Relaxed structures: CdHg2Zn2Te5

Films of CdHg2Zn2Te5 with (100) faces were cut to different thicknesses. Each has the bulk's composition, and bare surfaces. Indices refer to the conventional cell of the ordered crystal (C2). On the tetragonal axes of the simpler crystal in which Zn and Hg aren't told apart, (100) is of the type {100}. The in-plane lattice was held at the bulk's, and all atoms relaxed.

CdHg2Zn2Te5 (C2), relaxed in PBEsol:
{"group": "C2", "cell": {"a": 14.075, "b": 6.328, "c": 9.962, "beta": 134.65}, "sites": [["Cd", "2a", 0, 0.7993, 0], ["Hg", "4c", 0.0956, 0.3003, 0.7913], ["Te", "2b", 0, 0.0198, 0.5], ["Te", "4c", 0.1145, 0.5506, 0.3168], ["Te", "4c", 0.2048, 0.0657, 0.1136], ["Zn", "4c", 0.1991, 0.7989, 0.5953]]}

CdHg2Zn2Te5 (C2), relaxed in r2SCAN:
{"group": "C2", "cell": {"a": 14.194, "b": 6.388, "c": 10.047, "beta": 134.58}, "sites": [["Cd", "2a", 0, 0.7992, 0], ["Hg", "4c", 0.0955, 0.3007, 0.7904], ["Te", "2b", 0, 0.0187, 0.5], ["Te", "4c", 0.115, 0.5505, 0.3173], ["Te", "4c", 0.2047, 0.0664, 0.1135], ["Zn", "4c", 0.1992, 0.7984, 0.5953]]}

CdHg2Zn2Te5 (C2), relaxed in r2SCAN+D4:
{"group": "C2", "cell": {"a": 14.128, "b": 6.361, "c": 10.001, "beta": 134.57}, "sites": [["Cd", "2a", 0, 0.7989, 0], ["Hg", "4c", 0.0955, 0.3008, 0.7901], ["Te", "2b", 0, 0.0182, 0.5], ["Te", "4c", 0.115, 0.5505, 0.3174], ["Te", "4c", 0.2045, 0.0668, 0.1133], ["Zn", "4c", 0.1993, 0.7984, 0.5953]]}

The (100) surface of CdHg2Zn2Te5 (C2), 5.0 Å film, relaxed in HSE06:
10
Lattice="10.0696 0 0 0 6.3982 0 0 0 17.0996" pbc="T T F"
Te 3.681 3.021 6.271
Te 7.246 0.487 7.398
Hg 3.144 5.059 7.857
Zn 1.784 2.194 7.965
Cd 5 1.847 8.55
Te 10.034 3.823 8.55
Zn 8.215 2.194 9.135
Hg 6.855 5.059 9.242
Te 2.753 0.487 9.702
Te 6.318 3.021 10.828

The (100) surface of CdHg2Zn2Te5 (C2), 5.0 Å film, relaxed in PBEsol:
10
Lattice="9.9639 0 0 0 6.3258 0 0 0 17.0996" pbc="T T F"
Te 3.662 2.977 6.281
Te 7.186 0.49 7.378
Hg 3.121 4.977 7.906
Zn 1.789 2.19 7.981
Cd 4.947 1.81 8.55
Te 9.929 3.807 8.55
Zn 8.105 2.19 9.119
Hg 6.773 4.977 9.194
Te 2.708 0.49 9.722
Te 6.232 2.977 10.818

The (100) surface of CdHg2Zn2Te5 (C2), 5.0 Å film, relaxed in r2SCAN:
10
Lattice="10.0446 0 0 0 6.3877 0 0 0 17.0996" pbc="T T F"
Te 3.676 3.016 6.27
Te 7.234 0.49 7.376
Hg 3.173 5.048 7.884
Zn 1.802 2.2 7.983
Cd 4.987 1.841 8.55
Te 10.009 3.801 8.55
Zn 8.172 2.2 9.117
Hg 6.801 5.048 9.215
Te 2.74 0.49 9.724
Te 6.298 3.016 10.83

The (100) surface of CdHg2Zn2Te5 (C2), 10.0 Å film, relaxed in HSE06:
20
Lattice="10.0696 0 0 0 6.3982 0 0 0 22.1061" pbc="T T F"
Te 3.982 3.282 6.037
Te 6.927 0.123 7.22
Zn 8.571 1.874 7.727
Hg 3.093 5.043 7.732
Cd 4.979 1.984 8.264
Te 0.095 3.581 8.528
Hg 7.988 5.228 9.514
Te 2.968 0.444 9.732
Zn 0.832 2.035 10.543
Te 5.9 3.599 10.515
Te 9.098 0.4 11.591
Zn 4.097 5.234 11.563
Te 1.961 3.643 12.374
Hg 7.01 2.029 12.592
Te 4.834 0.381 13.578
Cd 10.019 5.183 13.842
Hg 1.836 1.844 14.374
Zn 6.427 5.073 14.38
Te 8.072 3.322 14.886
Te 0.946 0.083 16.069

The (100) surface of CdHg2Zn2Te5 (C2), 10.0 Å film, relaxed in PBEsol:
20
Lattice="9.9639 0 0 0 6.3258 0 0 0 22.1061" pbc="T T F"
Te 4.006 3.28 6.113
Te 6.781 0.089 7.254
Zn 8.408 1.825 7.829
Hg 3.073 4.984 7.831
Cd 4.928 1.97 8.345
Te 0.11 3.517 8.49
Hg 7.942 5.151 9.499
Te 2.928 0.469 9.799
Zn 0.807 2.027 10.523
Te 5.847 3.573 10.542
Te 8.994 0.411 11.564
Zn 4.07 5.19 11.583
Te 1.949 3.632 12.307
Hg 6.9 1.988 12.607
Te 4.767 0.354 13.616
Cd 9.914 5.133 13.761
Hg 1.804 1.821 14.275
Zn 6.433 4.988 14.277
Te 8.061 3.252 14.852
Te 0.871 0.117 15.993

The (100) surface of CdHg2Zn2Te5 (C2), 10.0 Å film, relaxed in r2SCAN:
20
Lattice="10.0446 0 0 0 6.3877 0 0 0 22.1061" pbc="T T F"
Te 3.98 3.277 6.04
Te 6.897 0.117 7.215
Zn 8.519 1.857 7.779
Hg 3.128 5.043 7.755
Cd 4.965 1.984 8.275
Te 0.102 3.55 8.505
Hg 7.989 5.219 9.513
Te 2.958 0.452 9.758
Zn 0.829 2.04 10.532
Te 5.874 3.608 10.517
Te 9.087 0.414 11.589
Zn 4.087 5.234 11.574
Te 1.958 3.646 12.348
Hg 6.973 2.025 12.593
Te 4.814 0.357 13.601
Cd 9.996 5.178 13.831
Zn 6.442 5.051 14.327
Hg 1.789 1.849 14.351
Te 8.064 3.311 14.891
Te 0.937 0.083 16.066

The (100) surface of CdHg2Zn2Te5 (C2), 15.0 Å film, relaxed in HSE06:
30
Lattice="10.0696 0 0 0 6.3982 0 0 0 27.1125" pbc="T T F"
Te 3.955 3.285 6.01
Te 6.937 0.129 7.167
Zn 8.593 1.861 7.718
Hg 3.082 5.048 7.714
Cd 4.995 1.991 8.219
Te 0.101 3.581 8.533
Hg 7.95 5.198 9.459
Te 2.997 0.449 9.719
Zn 0.882 2.017 10.526
Te 5.869 3.583 10.487
Te 9.065 0.43 11.496
Zn 3.954 5.121 11.537
Te 2.001 3.525 12.437
Hg 6.905 1.944 12.538
Te 4.964 0.144 13.556
Cd 9.999 5.111 13.556
Hg 3.023 1.944 14.574
Te 7.928 3.525 14.676
Te 0.863 0.43 15.616
Zn 5.974 5.121 15.576
Zn 9.047 2.017 16.587
Te 4.059 3.583 16.626
Te 6.932 0.449 17.394
Hg 1.979 5.198 17.654
Te 9.828 3.581 18.58
Cd 4.934 1.991 18.894
Zn 1.335 1.861 19.395
Hg 6.847 5.048 19.398
Te 2.992 0.129 19.945
Te 5.973 3.285 21.103

The (100) surface of CdHg2Zn2Te5 (C2), 15.0 Å film, relaxed in PBEsol:
30
Lattice="9.9639 0 0 0 6.3258 0 0 0 27.1125" pbc="T T F"
Te 3.989 3.284 6.097
Te 6.819 0.099 7.228
Hg 3.067 4.987 7.824
Zn 8.451 1.818 7.856
Cd 4.956 1.971 8.305
Te 0.128 3.528 8.547
Hg 7.904 5.126 9.488
Te 2.966 0.476 9.795
Zn 0.866 2.008 10.549
Te 5.812 3.554 10.526
Te 8.98 0.433 11.514
Zn 3.906 5.058 11.555
Te 1.978 3.486 12.439
Hg 6.824 1.914 12.557
Te 4.912 0.113 13.556
Cd 9.894 5.056 13.556
Hg 3 1.914 14.555
Te 7.846 3.486 14.674
Te 0.844 0.433 15.598
Zn 5.918 5.058 15.558
Zn 8.958 2.008 16.564
Te 4.013 3.554 16.586
Te 6.859 0.476 17.317
Hg 1.921 5.126 17.625
Te 9.696 3.528 18.566
Cd 4.868 1.971 18.808
Zn 1.373 1.818 19.257
Hg 6.757 4.987 19.288
Te 3.005 0.099 19.884
Te 5.835 3.284 21.016

The (100) surface of CdHg2Zn2Te5 (C2), 15.0 Å film, relaxed in r2SCAN:
30
Lattice="10.0446 0 0 0 6.3877 0 0 0 27.1125" pbc="T T F"
Te 3.954 3.282 6.014
Te 6.914 0.125 7.165
Hg 3.118 5.049 7.737
Zn 8.545 1.848 7.776
Cd 4.984 1.99 8.229
Te 0.111 3.555 8.522
Hg 7.947 5.192 9.466
Te 2.989 0.459 9.745
Zn 0.879 2.021 10.524
Te 5.844 3.588 10.49
Te 9.056 0.442 11.503
Zn 3.934 5.108 11.537
Te 1.996 3.517 12.425
Hg 6.87 1.94 12.542
Te 4.952 0.109 13.556
Cd 9.974 5.099 13.556
Hg 3.034 1.94 14.57
Te 7.908 3.517 14.687
Te 0.848 0.442 15.61
Zn 5.97 5.108 15.575
Zn 9.025 2.021 16.589
Te 4.06 3.588 16.622
Te 6.915 0.459 17.367
Hg 1.956 5.192 17.647
Te 9.793 3.555 18.591
Cd 4.92 1.99 18.884
Zn 1.359 1.848 19.337
Hg 6.786 5.049 19.375
Te 2.99 0.125 19.947
Te 5.95 3.282 21.099

The (100) surface of CdHg2Zn2Te5 (C2), 20.0 Å film, relaxed in HSE06:
40
Lattice="10.0696 0 0 0 6.3982 0 0 0 32.119" pbc="T T F"
Te 3.964 3.285 5.989
Te 6.937 0.125 7.137
Zn 8.592 1.861 7.68
Hg 3.094 5.045 7.697
Cd 4.999 1.987 8.197
Te 0.103 3.58 8.49
Hg 7.956 5.198 9.428
Te 3.007 0.445 9.702
Zn 0.882 2.014 10.481
Te 5.879 3.582 10.462
Te 9.067 0.433 11.464
Zn 3.971 5.117 11.524
Te 2 3.52 12.392
Hg 6.915 1.955 12.522
Te 4.982 0.146 13.545
Cd 10.012 5.115 13.52
Hg 2.989 1.908 14.512
Te 7.946 3.531 14.656
Te 0.836 0.416 15.599
Zn 6.006 5.12 15.566
Te 4.022 3.615 16.52
Zn 8.922 1.921 16.553
Te 6.982 0.332 17.463
Hg 1.87 5.107 17.607
Cd 4.916 1.916 18.599
Te 9.946 3.346 18.574
Hg 8.013 5.154 19.597
Te 2.859 0.321 19.727
Zn 0.887 1.918 20.595
Te 5.861 3.632 20.655
Zn 3.977 5.213 21.638
Te 9.049 0.383 21.657
Te 1.852 3.644 22.417
Hg 6.972 1.998 22.691
Te 4.756 0.381 23.629
Cd 9.929 5.186 23.922
Hg 1.765 1.846 24.422
Zn 6.336 5.06 24.439
Te 7.991 3.325 24.982
Te 0.895 0.085 26.13

The (100) surface of CdHg2Zn2Te5 (C2), 20.0 Å film, relaxed in PBEsol:
40
Lattice="9.9639 0 0 0 6.3258 0 0 0 32.119" pbc="T T F"
Te 4.03 3.285 6.105
Te 6.85 0.096 7.227
Zn 8.481 1.819 7.847
Hg 3.114 4.988 7.836
Cd 4.991 1.967 8.313
Te 0.163 3.527 8.53
Hg 7.945 5.124 9.483
Te 3.005 0.473 9.81
Zn 0.894 2.003 10.531
Te 5.849 3.559 10.529
Te 9.003 0.44 11.509
Zn 3.951 5.057 11.576
Te 2.001 3.483 12.42
Hg 6.849 1.923 12.567
Cd 9.927 5.054 13.54
Te 4.945 0.122 13.581
Hg 2.97 1.878 14.529
Te 7.875 3.498 14.675
Te 0.818 0.418 15.603
Zn 5.957 5.056 15.581
Zn 8.814 1.893 16.538
Te 3.99 3.581 16.516
Te 6.896 0.335 17.444
Hg 1.838 5.041 17.59
Te 9.827 3.285 18.538
Cd 4.845 1.891 18.579
Hg 7.922 5.086 19.552
Te 2.806 0.32 19.699
Zn 0.857 1.894 20.543
Te 5.768 3.603 20.61
Te 8.922 0.396 21.59
Zn 3.913 5.166 21.588
Te 1.803 3.636 22.309
Hg 6.827 1.961 22.636
Te 4.644 0.364 23.589
Cd 9.78 5.13 23.806
Hg 1.693 1.825 24.283
Zn 6.29 4.982 24.272
Te 7.922 3.259 24.892
Te 0.778 0.122 26.014

The (100) surface of CdHg2Zn2Te5 (C2), 20.0 Å film, relaxed in r2SCAN:
40
Lattice="10.0446 0 0 0 6.3877 0 0 0 32.119" pbc="T T F"
Te 3.973 3.283 5.998
Te 6.921 0.122 7.139
Zn 8.551 1.848 7.743
Hg 3.14 5.048 7.725
Cd 4.997 1.987 8.213
Te 0.122 3.554 8.481
Hg 7.965 5.191 9.437
Te 3.007 0.456 9.734
Zn 0.886 2.018 10.481
Te 5.862 3.59 10.469
Te 9.063 0.448 11.474
Zn 3.96 5.107 11.531
Te 2.001 3.515 12.383
Hg 6.884 1.953 12.531
Cd 9.994 5.104 13.522
Te 4.975 0.115 13.551
Hg 2.996 1.901 14.511
Te 7.93 3.526 14.67
Te 0.824 0.423 15.6
Zn 6.001 5.105 15.572
Zn 8.89 1.912 16.547
Te 4.023 3.617 16.519
Te 6.961 0.333 17.449
Hg 1.85 5.095 17.608
Cd 4.897 1.911 18.597
Te 9.916 3.309 18.568
Hg 8.007 5.147 19.588
Te 2.846 0.321 19.736
Zn 0.887 1.913 20.588
Te 5.828 3.642 20.645
Te 9.029 0.396 21.65
Zn 3.96 5.212 21.638
Te 1.84 3.65 22.385
Hg 6.926 1.997 22.682
Te 4.724 0.36 23.638
Cd 9.894 5.181 23.906
Hg 1.707 1.854 24.394
Zn 6.34 5.042 24.376
Te 7.97 3.316 24.98
Te 0.874 0.089 26.121

The (100) surface of CdHg2Zn2Te5 (C2), 20.0 Å film, relaxed in r2SCAN+D4:
40
Lattice="10 0 0 0 6.3618 0 0 0 32.119" pbc="T T F"
Te 3.944 3.266 6.028
Te 6.882 0.111 7.165
Zn 8.508 1.838 7.771
Hg 3.112 5.027 7.758
Cd 4.97 1.976 8.242
Te 0.12 3.547 8.505
Hg 7.925 5.175 9.469
Te 2.985 0.457 9.765
Zn 0.877 2.014 10.501
Te 5.829 3.575 10.491
Te 9.017 0.451 11.496
Zn 3.935 5.086 11.55
Te 1.988 3.499 12.399
Hg 6.842 1.948 12.548
Cd 9.947 5.084 13.531
Te 4.95 0.109 13.563
Hg 2.983 1.893 14.518
Te 7.893 3.513 14.675
Te 0.819 0.421 15.601
Zn 5.975 5.086 15.577
Zn 8.85 1.905 16.542
Te 4.006 3.602 16.518
Te 6.932 0.332 17.444
Hg 1.842 5.074 17.601
Cd 4.878 1.903 18.588
Te 9.874 3.29 18.556
Hg 7.983 5.129 19.571
Te 2.837 0.318 19.72
Zn 0.89 1.905 20.569
Te 5.808 3.632 20.623
Te 8.995 0.394 21.628
Zn 3.948 5.195 21.618
Te 1.84 3.638 22.354
Hg 6.9 1.994 22.65
Te 4.705 0.366 23.614
Cd 9.855 5.157 23.877
Zn 6.317 5.019 24.348
Hg 1.713 1.846 24.361
Te 7.943 3.292 24.954
Te 0.881 0.085 26.091
